Crystal record: Ge4SSe2Te (I-4m2)

Ge4SSe2Te was modelled from Pb4SSe2Te (I-4m2; itself made from PbSe by substitution) by replacing Pb by Ge.

r2SCAN: meta-GGA DFT (VASP), gave the structure
PBEsol: plane-wave DFT (VASP), relaxed for itself
PET-MAD-S 1.6: machine-learned potential, relaxed for itself

Computing times, on virtual CPUs of a shared Intel Xeon server
Method | k-points | One run
r2SCAN (VASP) | 10×10×10 | not given
r2SCAN (GPAW) | 10×10×10 | 4.6 min on 8 CPUs
PBEsol (VASP) | 10×10×10 | not given
TPSS (VASP) | 10×10×10 | not given
MGGAC (VASP) | 10×10×10 | not given
PET-MAD-S 1.6 | n/a | under 1 s on 1 CPU
One run is the wall time to compute the 8-atom cell from scratch, at fixed geometry with those k-points, plus any analysis of its bands, orbitals and charges, which differs between methods.

A machine-learned potential finds that this structure, once disturbed, distorts and gains at least 44 meV per atom. The formation energy's elemental references include the S8 molecule.

data_Ge4SSe2Te
_symmetry_space_group_name_H-M 'I-4m2'
_symmetry_Int_Tables_number 119
_cell_length_a 5.674
_cell_length_b 5.674
_cell_length_c 11.304
_cell_angle_alpha 90
_cell_angle_beta 90
_cell_angle_gamma 90
loop_
_atom_site_label
_atom_site_fract_x
_atom_site_fract_y
_atom_site_fract_z
S1 0 0.5 0.25
Se1 0 0 0
Se2 0.5 0 0.25
Te1 0 0 0.5
Ge1 0 0 0.2423
Ge2 0 0.5 0.0092

Method | Formation energy (eV/atom) | Volume per atom (Å³)
r2SCAN | −0.061 | 22.75
PBEsol | −0.163 | 22.08
PET-MAD-S 1.6 | −0.074 | 23.03

It has no band gap in r2SCAN.

At 0 K, PET-MAD-S 1.6 finds it unstable, with imaginary vibration at the zone centre (down to 156i cm⁻¹).